Relaxed structures: Hf2IrPtCu2Al2

The Al and Hf atoms of Hf2IrPtCu2Al2 were arranged in different patterns on the sites that they share. All patterns used one cell of 16 atoms with 8 of these sites, and the atoms and the lattice relaxed.

Hf2IrPtCu2Al2 (Pmmm), relaxed in r2SCAN (VASP):
{"group": "Pmmm", "cell": {"a": 4.223, "b": 4.285, "c": 6.85}, "sites": [["Al", "2r", 0, 0.5, 0.2465], ["Cu", "1c", 0, 0, 0.5], ["Cu", "1f", 0.5, 0.5, 0], ["Hf", "2s", 0.5, 0, 0.2467], ["Ir", "1a", 0, 0, 0], ["Pt", "1h", 0.5, 0.5, 0.5]]}

Hf2IrPtCu2Al2 (Pmmm), relaxed in PBEsol (VASP):
{"group": "Pmmm", "cell": {"a": 4.201, "b": 4.269, "c": 6.836}, "sites": [["Al", "2r", 0, 0.5, 0.2471], ["Cu", "1c", 0, 0, 0.5], ["Cu", "1f", 0.5, 0.5, 0], ["Hf", "2s", 0.5, 0, 0.2467], ["Ir", "1a", 0, 0, 0], ["Pt", "1h", 0.5, 0.5, 0.5]]}

Hf2IrPtCu2Al2 (Fmm2), relaxed in PBEsol (VASP):
{"group": "Fmm2", "cell": {"a": 8.753, "b": 8.798, "c": 12.758}, "sites": [["Al", "4a", 0, 0, 0.1304], ["Al", "4a", 0, 0, 0.8698], ["Al", "8b", 0.25, 0.25, 0.3741], ["Cu", "8c", 0, 0.24, 0.7672], ["Cu", "8d", 0.2274, 0, 0.9853], ["Hf", "4a", 0, 0, 0.3734], ["Hf", "4a", 0, 0, 0.6252], ["Hf", "8b", 0.25, 0.25, 0.1271], ["Ir", "8d", 0.2448, 0, 0.7474], ["Pt", "8c", 0, 0.2475, 0.9994]]}

Hf2IrPtCu2Al2 (P4mm), relaxed in r2SCAN (VASP):
{"group": "P4mm", "cell": {"a": 4.412, "c": 6.42}, "sites": [["Al", "2c", 0, 0.5, 0.7509], ["Cu", "1a", 0, 0, 0.5606], ["Cu", "1b", 0.5, 0.5, 0.9441], ["Hf", "2c", 0, 0.5, 0.2451], ["Ir", "1a", 0, 0, 0.0083], ["Pt", "1b", 0.5, 0.5, 0.495]]}

Hf2IrPtCu2Al2 (P4mm), relaxed in PBEsol (VASP):
{"group": "P4mm", "cell": {"a": 4.39, "c": 6.4}, "sites": [["Al", "2c", 0, 0.5, 0.7508], ["Cu", "1a", 0, 0, 0.5567], ["Cu", "1b", 0.5, 0.5, 0.9472], ["Hf", "2c", 0, 0.5, 0.2451], ["Ir", "1a", 0, 0, 0.0061], ["Pt", "1b", 0.5, 0.5, 0.4983]]}
